Relaxed structures: TiGe3

In TiGe3, every Ti atom was replaced by Y, Zr or Lu. Each began in the structure of TiGe3, and the atoms and the lattice relaxed within its symmetry.

TiGe3 (Cmcm), relaxed in GAM (VASP):
{"group": "Cmcm", "cell": {"a": 3.798, "b": 18.338, "c": 3.821}, "sites": [["Ge", "4c", 0, 0.1784, 0.75], ["Ge", "4c", 0, 0.3216, 0.75], ["Ge", "4c", 0, 0.449, 0.25], ["Ti", "4c", 0, 0.071, 0.25]]}

TiGe3 (Cmcm), relaxed in r2SCAN+SOC (our DFT code):
{"group": "Cmcm", "cell": {"a": 3.742, "b": 19.001, "c": 3.772}, "sites": [["Ge", "4c", 0, 0.1843, 0.75], ["Ge", "4c", 0, 0.3155, 0.75], ["Ge", "4c", 0, 0.4548, 0.25], ["Ti", "4c", 0, 0.0824, 0.25]]}

TiGe3 (Cmcm), relaxed in HSE06 (our DFT code):
{"group": "Cmcm", "cell": {"a": 3.731, "b": 18.875, "c": 3.767}, "sites": [["Ge", "4c", 0, 0.1839, 0.75], ["Ge", "4c", 0, 0.3157, 0.75], ["Ge", "4c", 0, 0.4538, 0.25], ["Ti", "4c", 0, 0.0819, 0.25]]}

ZrGe3 (Cmcm), relaxed in PBEsol (our DFT code):
{"group": "Cmcm", "cell": {"a": 3.837, "b": 19.499, "c": 3.832}, "sites": [["Ge", "4c", 0, 0.1868, 0.25], ["Ge", "4c", 0, 0.3133, 0.25], ["Ge", "4c", 0, 0.455, 0.75], ["Zr", "4c", 0, 0.0815, 0.75]]}

ZrGe3 (Cmcm), relaxed in r2SCAN+SOC (our DFT code):
{"group": "Cmcm", "cell": {"a": 3.864, "b": 19.781, "c": 3.841}, "sites": [["Ge", "4c", 0, 0.1879, 0.75], ["Ge", "4c", 0, 0.3123, 0.75], ["Ge", "4c", 0, 0.4562, 0.25], ["Zr", "4c", 0, 0.0833, 0.25]]}

ZrGe3 (Cmcm), relaxed in HSE06 (our DFT code):
{"group": "Cmcm", "cell": {"a": 3.856, "b": 19.64, "c": 3.841}, "sites": [["Ge", "4c", 0, 0.1874, 0.25], ["Ge", "4c", 0, 0.3127, 0.25], ["Ge", "4c", 0, 0.4554, 0.75], ["Zr", "4c", 0, 0.0827, 0.75]]}

LuGe3 (Cmcm), relaxed in PBEsol (our DFT code):
{"group": "Cmcm", "cell": {"a": 3.933, "b": 20.105, "c": 3.853}, "sites": [["Ge", "4c", 0, 0.1887, 0.25], ["Ge", "4c", 0, 0.3125, 0.25], ["Ge", "4c", 0, 0.4582, 0.75], ["Lu", "4c", 0, 0.0806, 0.75]]}

LuGe3 (Cmcm), relaxed in GAM (VASP) (doubtful: it relaxed to a cell whose proportions differ from the given one's by over 8%):
{"group": "Cmcm", "cell": {"a": 4.12, "b": 19.592, "c": 4.014}, "sites": [["Ge", "4c", 0, 0.1848, 0.25], ["Ge", "4c", 0, 0.3167, 0.25], ["Ge", "4c", 0, 0.4513, 0.75], ["Lu", "4c", 0, 0.0731, 0.75]]}

LuGe3 (Cmcm), relaxed in r2SCAN+SOC (our DFT code):
{"group": "Cmcm", "cell": {"a": 3.956, "b": 20.497, "c": 3.859}, "sites": [["Ge", "4c", 0, 0.1903, 0.25], ["Ge", "4c", 0, 0.3114, 0.25], ["Ge", "4c", 0, 0.46, 0.75], ["Lu", "4c", 0, 0.0825, 0.75]]}

LuGe3 (Cmcm), relaxed in HSE06 (our DFT code):
{"group": "Cmcm", "cell": {"a": 3.98, "b": 20.531, "c": 3.866}, "sites": [["Ge", "4c", 0, 0.1906, 0.25], ["Ge", "4c", 0, 0.3115, 0.25], ["Ge", "4c", 0, 0.4598, 0.75], ["Lu", "4c", 0, 0.0822, 0.75]]}

LuGe3 (Cmcm), held on the lattice of TiGe3, relaxed in r2SCAN (our DFT code):
{"group": "Cmcm", "cell": {"a": 3.742, "b": 19.003, "c": 3.771}, "sites": [["Ge", "4c", 0, 0.1871, 0.75], ["Ge", "4c", 0, 0.3129, 0.75], ["Ge", "4c", 0, 0.4575, 0.25], ["Lu", "4c", 0, 0.0791, 0.25]]}

LuGe3 (Cmcm), held on the lattice of TiGe3, relaxed in PBEsol (our DFT code):
{"group": "Cmcm", "cell": {"a": 3.719, "b": 18.769, "c": 3.763}, "sites": [["Ge", "4c", 0, 0.1858, 0.75], ["Ge", "4c", 0, 0.3135, 0.75], ["Ge", "4c", 0, 0.4558, 0.25], ["Lu", "4c", 0, 0.0779, 0.25]]}

LuGe3 (Cmcm), held on the lattice of TiGe3, relaxed in r2SCAN+SOC (our DFT code):
{"group": "Cmcm", "cell": {"a": 3.742, "b": 19.001, "c": 3.772}, "sites": [["Ge", "4c", 0, 0.1871, 0.75], ["Ge", "4c", 0, 0.3129, 0.75], ["Ge", "4c", 0, 0.4574, 0.25], ["Lu", "4c", 0, 0.0791, 0.25]]}

LuGe3 (Cmcm), held on the lattice of TiGe3, relaxed in HSE06 (our DFT code):
{"group": "Cmcm", "cell": {"a": 3.731, "b": 18.872, "c": 3.767}, "sites": [["Ge", "4c", 0, 0.1868, 0.75], ["Ge", "4c", 0, 0.313, 0.75], ["Ge", "4c", 0, 0.4569, 0.25], ["Lu", "4c", 0, 0.0786, 0.25]]}
